Relaxed structures: HfNbAlC

Films of HfNbAlC with (11-20) faces were cut to different thicknesses. Each has the bulk's composition, and bare surfaces. The in-plane lattice was held at the bulk's, and all atoms relaxed.

The (11-20) surface of HfNbAlC (P-3m1), 4.8 Å film, relaxed in PBE:
24
Lattice="14.1478 0 0 0 5.543 0 0 0 16.1999" pbc="T T F"
Hf 1.208 1.005 6.515
C 0 2.771 6.54
Hf 12.94 4.538 6.515
C 7.074 2.771 6.571
Al 10.532 0.711 6.729
Al 3.616 4.832 6.729
Nb 5.765 1.137 6.811
Nb 8.383 4.406 6.811
C 0 0 8.1
C 7.074 0 8.1
Nb 8.287 1.81 8.1
Hf 12.886 1.837 8.1
Al 3.496 1.989 8.1
Al 10.652 3.554 8.1
Hf 1.262 3.706 8.1
Nb 5.861 3.733 8.1
Nb 5.765 1.137 9.389
Nb 8.383 4.406 9.389
Al 10.532 0.711 9.471
Al 3.616 4.832 9.471
C 7.074 2.771 9.629
Hf 1.208 1.005 9.685
C 0 2.771 9.66
Hf 12.94 4.538 9.685

The (11-20) surface of HfNbAlC (P-3m1), 6.4 Å film, relaxed in PBE:
32
Lattice="14.1478 0 0 0 5.543 0 0 0 17.7998" pbc="T T F"
Hf 1.197 1.028 6.474
C 0 2.771 6.537
Hf 12.951 4.515 6.474
Nb 5.993 1.01 6.583
Nb 8.155 4.533 6.583
C 7.074 2.771 6.66
Al 10.503 0.56 7.068
Al 3.645 4.983 7.068
Al 3.637 2.001 7.86
Al 10.511 3.542 7.86
C 0 0 8.007
C 7.074 0 8.091
Hf 12.869 1.863 8.115
Hf 1.279 3.68 8.115
Nb 8.298 1.836 8.186
Nb 5.85 3.707 8.186
Nb 5.85 0.935 9.614
Nb 8.298 4.608 9.614
Hf 1.279 0.909 9.685
C 7.074 2.771 9.708
Hf 12.869 4.634 9.685
C 0 2.771 9.793
Al 10.511 0.771 9.94
Al 3.637 4.772 9.94
Al 3.645 2.212 10.732
Al 10.503 3.331 10.732
C 7.074 0 11.14
Nb 8.155 1.761 11.217
Nb 5.993 3.782 11.217
C 0 0 11.263
Hf 12.951 1.744 11.326
Hf 1.197 3.799 11.326

The (11-20) surface of HfNbAlC (P-3m1), 8.0 Å film, relaxed in PBE:
40
Lattice="14.1478 0 0 0 5.543 0 0 0 19.3998" pbc="T T F"
Hf 1.223 1.022 6.474
C 0 2.771 6.506
Hf 12.925 4.521 6.474
Nb 5.955 1.018 6.64
C 7.074 2.771 6.633
Nb 8.193 4.525 6.64
Al 10.505 0.599 6.942
Al 3.643 4.944 6.942
C 0 0 8.002
C 7.074 0 8.129
Nb 8.283 1.825 8.124
Al 3.644 1.931 8.052
Hf 12.879 1.855 8.055
Al 10.504 3.612 8.052
Hf 1.269 3.687 8.055
Nb 5.865 3.718 8.124
Hf 1.283 0.907 9.7
Nb 5.853 0.925 9.7
Al 10.544 1.036 9.7
C 0 2.771 9.7
C 7.074 2.771 9.7
Al 3.604 4.507 9.7
Nb 8.295 4.618 9.7
Hf 12.865 4.636 9.7
C 7.074 0 11.271
Nb 8.283 1.825 11.275
Al 3.644 1.931 11.348
Hf 12.879 1.855 11.345
Al 10.504 3.612 11.348
Hf 1.269 3.687 11.345
Nb 5.865 3.718 11.275
C 0 0 11.398
Al 10.505 0.599 12.458
Al 3.643 4.944 12.458
Nb 5.955 1.018 12.76
C 7.074 2.771 12.767
Nb 8.193 4.525 12.76
Hf 1.223 1.022 12.926
C 0 2.771 12.894
Hf 12.925 4.521 12.926
